Computed properties of Y2H2FBr3 (P3m1)

This crystal was built from Sc2H2ClBr3 (P3m1) by replacing Cl by F, then replacing Sc by Y.

How was it computed?
We optimised the atoms and lattice with plane-wave HSE06+D3 in VASP, keeping the symmetry. For comparison we relaxed it with r2SCAN+D3(BJ) (VASP) and the machine-learned potential PET-MAD-S 1.6+D3(BJ).

Computing times, on virtual CPUs of a shared Intel Xeon server
Method | k-points | One run
HSE06+D3 (VASP) | 6×6×2 | not given
r2SCAN+D3(BJ) (VASP) | 8×8×2 | not given
r2SCAN (Quantum ESPRESSO) | 8×8×2 | 16 min on 2 CPUs
MVS (VASP) | 8×8×2 | not given
MN12-SX (VASP) | 4×4×1 | not given
HSE06+BSE (VASP) | 9×9×2 | not given
PET-MAD-S 1.6+D3(BJ) | n/a | under 1 s on 1 CPU
One run is the wall time to compute the 8-atom cell from scratch, at fixed geometry with those k-points, plus any analysis of its bands, orbitals and charges, which differs between methods. Semilocal runs correct the energies, forces and stresses of HSE06+D3 (VASP) for a coarse k-mesh, and a single run's time leaves them out. The time of a method with +BSE in its name includes its semilocal bands and screening, but not the run whose gap it borrows.

The formation energy's elemental references include the Br2 molecule. HSE06+D3 (VASP): In tests on layered crystals, this functional mostly had a layer's own lattice within 1%, but put the layers 2 to 3% too far apart. The HSE06+D3 k-mesh is coarse, which can put its gap about 0.05 eV off.

Where are the atoms?
data_Y2H2FBr3
_symmetry_space_group_name_H-M 'P3m1'
_symmetry_Int_Tables_number 156
_cell_length_a 3.734
_cell_length_b 3.734
_cell_length_c 13.124
_cell_angle_alpha 90
_cell_angle_beta 90
_cell_angle_gamma 120
loop_
_atom_site_label
_atom_site_fract_x
_atom_site_fract_y
_atom_site_fract_z
H1 0.3333 0.6667 0.4648
H2 0.6667 0.3333 0.0188
F1 0.6667 0.3333 0.3804
Y1 0 0 0.0174
Y2 0 0 0.463
Br1 0.3333 0.6667 0.1651
Br2 0.3333 0.6667 0.8721
Br3 0.6667 0.3333 0.6144

What is known of its stability?
At 0 K, PET-MAD-S 1.6+D3(BJ) finds no imaginary vibration in a supercell of 32 atoms.

What does the calculation predict?
Band gap (eV): HSE06+D3 gives 4.77, r2SCAN+D3(BJ) gives 4.00
Formation energy (eV/atom): r2SCAN+D3(BJ) gives −2.184, PET-MAD-S 1.6+D3(BJ) gives −2.179
Volume per atom (Å³): HSE06+D3 gives 19.80, r2SCAN+D3(BJ) gives 19.21, PET-MAD-S 1.6+D3(BJ) gives 19.15
Bulk modulus (GPa): PET-MAD-S 1.6+D3(BJ) gives 35

In HSE06+D3 the gap is indirect; the conduction edge is mainly Y d. Excitons were added by the Bethe-Salpeter equation (HSE06+BSE, in VASP), on r2SCAN bands moved rigidly to the gap of HSE06+D3. In tests, such excitons' binding energies lay 10 to 90% above those of published calculations. The ions are held still. In a polar crystal their screening weakens the real binding, at times severalfold if it is well under 1 eV. The equation's k-mesh and limited bands can put its refractive index 5% off, or 10% near the absorption edge. HSE06's gap is often 1 to 3 eV too narrow in a wide-gap crystal, and about 1 eV in a thin film, which puts the excitons too low by as much, and an index up to 15% too high. In HSE06+BSE, the lowest direct exciton's binding energy is 0.58 eV, the lowest bright exciton's energy is 4.20 eV and the mean refractive index at 589 nm is 2.16. The binding energy counts from the smallest direct gap, and that exciton is bright.